Relaxed structures: MgGa2Se2Te2

One point defect at a time was put into MgGa2Se2Te2: Ga vacancy (site 1 of 2); Mg-on-Ga antisite (site 1 of 2); Te vacancy (site 2 of 2). The perfect cell has 35 atoms. Its lattice was held, and the atoms relaxed.

MgGa2Se2Te2 (P1), relaxed in LDA (CP2K):
35
Lattice="2.8169 8.6984 -5.6474 8.6717 -3.0784 -5.5949 -8.8063 2.8225 -5.6346" pbc="T T T"
Ga 2.854 5.703 -14.061
Se 4.213 4.138 -12.784
Te 1.257 7.379 -12.849
Ga 2.772 2.934 -11.255
Ga -3.066 8.824 -11.284
Mg -0.165 5.616 -11.239
Mg 5.656 5.611 -11.234
Mg 11.476 5.606 -11.229
Se -4.351 10.217 -9.767
Se 1.487 4.326 -9.738
Se 7.307 4.321 -9.732
Te -1.763 7.265 -9.665
Te 4.057 7.26 -9.66
Te -1.746 1.379 -9.642
Te 4.074 1.374 -9.636
Ga 0.002 8.776 -8.461
Ga 0.019 2.89 -8.437
Ga 5.84 2.885 -8.432
Te 4.261 -1.324 -7.196
Se -4.442 1.33 -7.165
Se 1.379 1.325 -7.16
Se 7.199 1.32 -7.155
Te -7.397 4.572 -7.23
Te -1.577 4.567 -7.225
Te 4.244 4.562 -7.22
Se 1.361 7.211 -7.184
Ga -0.08 6.007 -5.654
Ga -0.063 0.121 -5.631
Ga 5.758 0.116 -5.625
Mg -2.999 2.803 -5.616
Mg 2.821 2.798 -5.61
Se -1.347 1.514 -4.114
Se 4.473 1.509 -4.108
Te 1.223 4.447 -4.036
Ga 3.005 0.073 -2.808

A neutral Ga vacancy (site 1 of 2) in MgGa2Se2Te2 (P1), 35-atom cell, spin-polarized, relaxed in r2SCAN (our DFT code):
34
Lattice="2.8876 8.8998 -5.6698 8.8879 -3.1734 -5.6543 -9.0261 2.8751 -5.6759" pbc="T T T"
Ga 2.946 5.913 -14.136
Te 1.402 7.646 -12.93
Se 4.21 4.298 -12.802
Mg -0.24 5.807 -11.562
Ga 2.737 2.841 -11.533
Mg 5.769 5.712 -11.317
Ga -3.111 8.925 -11.317
Se 0.876 3.834 -10.191
Te -0.996 2.023 -9.971
Se -4.414 10.404 -9.86
Te 4.082 1.442 -9.782
Se 7.36 4.375 -9.814
Te 4.178 7.38 -9.767
Te -1.741 7.334 -9.72
Ga 5.797 3.008 -8.555
Ga -0.037 8.905 -8.45
Te -7.463 4.466 -7.49
Se 7.227 1.483 -7.346
Te 4.441 -1.437 -7.173
Se -4.516 1.325 -7.111
Te -1.22 4.336 -7.098
Te 4.298 4.609 -7.132
Se 1.296 7.47 -7.009
Se 1.061 1.834 -6.926
Ga 6.005 0.125 -5.772
Mg -8.895 2.86 -5.722
Ga -0.017 0.209 -5.602
Mg -3.074 2.903 -5.584
Ga -0.139 6.109 -5.563
Mg 2.887 2.806 -5.462
Se 4.636 1.342 -4.164
Se -1.519 1.431 -4.101
Te 1.369 4.679 -3.972
Ga 3.175 -0.139 -2.891

A neutral Ga vacancy (site 1 of 2) in MgGa2Se2Te2 (P1), 35-atom cell, spin-polarized, relaxed in PBEsol (our DFT code):
34
Lattice="2.8488 8.7963 -5.6334 8.7807 -3.129 -5.6 -8.9249 2.8475 -5.6405" pbc="T T T"
Ga 2.913 5.858 -14.03
Te 1.35 7.618 -12.889
Se 4.185 4.212 -12.747
Se -1.583 10.068 -12.724
Mg -0.238 5.752 -11.501
Ga 2.684 2.824 -11.435
Mg 5.69 5.642 -11.23
Ga -3.07 8.819 -11.229
Se 0.864 3.822 -10.06
Te -0.99 2 -9.83
Se -4.315 10.324 -9.757
Te 3.98 1.403 -9.666
Se -4.314 4.201 -9.726
Se 7.296 4.362 -9.697
Te 4.073 7.281 -9.682
Te -1.752 7.205 -9.619
Ga 5.719 2.972 -8.481
Ga -0.038 8.801 -8.396
Se 7.169 1.423 -7.321
Te 4.355 -1.387 -7.137
Te -1.218 4.301 -7.107
Te 4.209 4.592 -7.093
Se 1.315 7.343 -6.999
Se 1.031 1.865 -6.927
Ga 5.942 0.114 -5.706
Mg -8.791 2.827 -5.666
Ga -0.02 0.232 -5.577
Mg -3.052 2.891 -5.558
Ga -0.151 6.043 -5.536
Mg 2.856 2.766 -5.409
Se -1.48 1.462 -4.052
Te 1.318 4.604 -3.919
Ga 3.128 -0.145 -2.858
Te 1.499 1.598 -1.829

A neutral Mg-on-Ga antisite (site 1 of 2) in MgGa2Se2Te2 (P1), 35-atom cell, relaxed in r2SCAN (our DFT code):
35
Lattice="2.8876 8.8998 -5.6698 8.8879 -3.1734 -5.6543 -9.0261 2.8751 -5.6759" pbc="T T T"
Ga 2.932 5.856 -14.18
Se 4.314 4.295 -12.917
Te 1.377 7.578 -12.931
Ga 2.853 3.035 -11.422
Mg -0.163 5.71 -11.444
Ga -3.152 8.98 -11.353
Mg 5.783 5.708 -11.314
Se 1.543 4.468 -10.032
Se -4.508 10.407 -9.922
Te -1.711 1.366 -9.824
Te 4.165 1.452 -9.777
Se 7.405 4.377 -9.78
Te -1.712 7.41 -9.815
Te 4.206 7.381 -9.691
Ga 5.919 2.924 -8.497
Mg 0.146 2.97 -8.475
Ga -0.025 8.952 -8.498
Te 4.355 -1.436 -7.285
Te -7.497 4.62 -7.287
Se 7.265 1.368 -7.176
Te 4.36 4.584 -7.178
Te -1.619 4.69 -7.184
Se 1.3 7.408 -7.162
Se -4.575 1.391 -7.131
Se 1.469 1.337 -7.007
Ga 5.859 0.003 -5.69
Mg 2.856 8.88 -5.722
Ga -0.023 0.101 -5.615
Mg -3.084 2.904 -5.627
Ga -0.166 6.161 -5.646
Mg 2.899 2.813 -5.521
Se 4.586 1.406 -4.151
Se -1.456 1.467 -4.178
Te 1.307 4.637 -4.069
Ga 3.091 0.017 -2.823

A neutral Mg-on-Ga antisite (site 1 of 2) in MgGa2Se2Te2 (P1), 35-atom cell, relaxed in PBEsol (our DFT code):
35
Lattice="2.8488 8.7963 -5.6334 8.7807 -3.129 -5.6 -8.9249 2.8475 -5.6405" pbc="T T T"
Ga 2.883 5.8 -14.069
Se 4.29 4.215 -12.86
Te 1.308 7.53 -12.86
Mg -0.167 5.642 -11.354
Ga 2.817 3.016 -11.33
Ga -3.126 8.889 -11.272
Mg 5.708 5.642 -11.23
Se 1.572 4.482 -9.91
Se -4.432 10.335 -9.821
Te -1.761 1.317 -9.694
Te 4.074 1.412 -9.67
Se -4.36 4.284 -9.725
Se 7.348 4.374 -9.669
Te -1.734 7.299 -9.716
Te 4.113 7.267 -9.588
Mg 0.139 2.94 -8.415
Ga 5.847 2.897 -8.428
Ga -0.027 8.855 -8.441
Te 4.265 -1.376 -7.254
Te -7.451 4.609 -7.262
Se 7.211 1.316 -7.152
Te 4.266 4.568 -7.15
Te -1.652 4.688 -7.178
Se 1.321 7.286 -7.152
Se -4.49 1.342 -7.117
Se 1.498 1.267 -7.008
Mg 2.811 8.782 -5.673
Ga 5.787 0.009 -5.637
Ga -0.023 0.102 -5.576
Mg -3.049 2.872 -5.594
Ga -0.167 6.098 -5.614
Mg 2.853 2.775 -5.483
Se -1.402 1.495 -4.121
Te 1.248 4.554 -4.015
Ga 3.053 0.021 -2.798

A neutral Te vacancy (site 2 of 2) in MgGa2Se2Te2 (P1), 35-atom cell, relaxed in r2SCAN (our DFT code):
34
Lattice="2.8876 8.8998 -5.6698 8.8879 -3.1734 -5.6543 -9.0261 2.8751 -5.6759" pbc="T T T"
Ga 2.95 5.714 -14.086
Te 1.396 7.492 -12.935
Se -1.707 10.187 -12.836
Se 4.354 4.309 -12.682
Mg -0.238 5.627 -11.583
Mg 5.901 5.887 -11.398
Ga -3.171 8.885 -11.351
Mg -0.09 -0.289 -11.282
Ga 3.369 2.993 -10.779
Te -1.763 1.525 -9.894
Se 1.416 4.369 -9.909
Se 7.302 4.357 -9.856
Se -4.527 10.269 -9.865
Te -1.695 7.343 -9.833
Te 4.314 7.508 -9.719
Ga 5.399 3.061 -8.915
Ga -0.032 3.003 -8.542
Ga -0.027 8.902 -8.517
Te 4.392 -1.327 -7.463
Se 6.949 1.596 -7.445
Se 1.342 1.465 -7.207
Te 4.185 4.709 -7.217
Te -1.631 4.614 -7.143
Se 1.291 7.456 -7.062
Te -7.087 4.631 -6.801
Ga 5.834 0.172 -5.85
Mg -2.803 2.479 -5.841
Ga 0.021 0.055 -5.69
Mg 2.825 2.882 -5.604
Ga -0.128 6.128 -5.564
Se 4.528 1.484 -4.236
Se -1.324 1.387 -4.118
Te 1.253 4.542 -3.956
Ga 3.166 0.115 -2.746

A neutral Te vacancy (site 2 of 2) in MgGa2Se2Te2 (P1), 35-atom cell, relaxed in PBEsol (our DFT code):
34
Lattice="2.8488 8.7963 -5.6334 8.7807 -3.129 -5.6 -8.9249 2.8475 -5.6405" pbc="T T T"
Ga 2.914 5.654 -13.972
Te 1.342 7.452 -12.878
Se -1.661 10.028 -12.791
Se 4.336 4.22 -12.615
Mg -0.236 5.553 -11.528
Mg 5.823 5.828 -11.301
Ga -3.14 8.78 -11.283
Mg -0.1 -0.285 -11.193
Ga 3.345 2.956 -10.689
Te -1.786 1.492 -9.794
Se 1.425 4.359 -9.819
Se -4.443 10.182 -9.772
Se 7.243 4.358 -9.725
Te -1.707 7.218 -9.749
Te 4.21 7.4 -9.614
Ga 5.329 3.035 -8.846
Ga -0.041 2.98 -8.476
Ga -0.04 8.799 -8.461
Te 4.289 -1.277 -7.433
Se 6.874 1.554 -7.439
Se 1.353 1.427 -7.187
Te 4.08 4.695 -7.187
Te -1.652 4.606 -7.115
Se 1.302 7.326 -7.051
Te -7.023 4.613 -6.764
Ga 5.753 0.172 -5.807
Mg -2.795 2.48 -5.772
Ga 0.011 0.075 -5.644
Mg 2.782 2.85 -5.55
Ga -0.13 6.063 -5.514
Se 4.511 1.506 -4.168
Se -1.287 1.422 -4.048
Te 1.199 4.461 -3.88
Ga 3.131 0.108 -2.722

A neutral Te vacancy (site 2 of 2) in MgGa2Se2Te2 (P1), 35-atom cell, relaxed in LDA (CP2K):
34
Lattice="2.8169 8.6984 -5.6474 8.6717 -3.0784 -5.5949 -8.8063 2.8225 -5.6346" pbc="T T T"
Mg 2.716 8.431 -16.85
Ga 2.889 5.605 -13.972
Te 1.311 7.394 -12.894
Se -1.609 9.932 -12.79
Se 4.306 4.159 -12.625
Mg -0.21 5.511 -11.506
Mg 5.768 5.782 -11.311
Ga -3.09 8.695 -11.291
Ga 3.32 2.92 -10.691
Te -1.787 1.461 -9.776
Se 1.436 4.325 -9.78
Se -4.369 10.089 -9.768
Se 7.19 4.346 -9.715
Te -1.706 7.137 -9.734
Te 4.141 7.318 -9.624
Ga 5.299 3 -8.845
Ga -0.042 2.94 -8.465
Ga -0.03 8.716 -8.472
Se 6.829 1.513 -7.451
Te 4.216 -1.223 -7.434
Se 1.354 1.382 -7.206
Te 4.031 4.661 -7.218
Te -1.649 4.574 -7.122
Se 1.309 7.213 -7.103
Te -6.952 4.589 -6.79
Ga 5.688 0.183 -5.801
Mg -2.828 2.544 -5.678
Ga -0.001 0.095 -5.638
Mg 2.755 2.828 -5.581
Ga -0.113 5.999 -5.531
Se 4.477 1.521 -4.16
Se -1.259 1.448 -4.031
Te 1.175 4.389 -3.894
Ga 3.096 0.113 -2.733
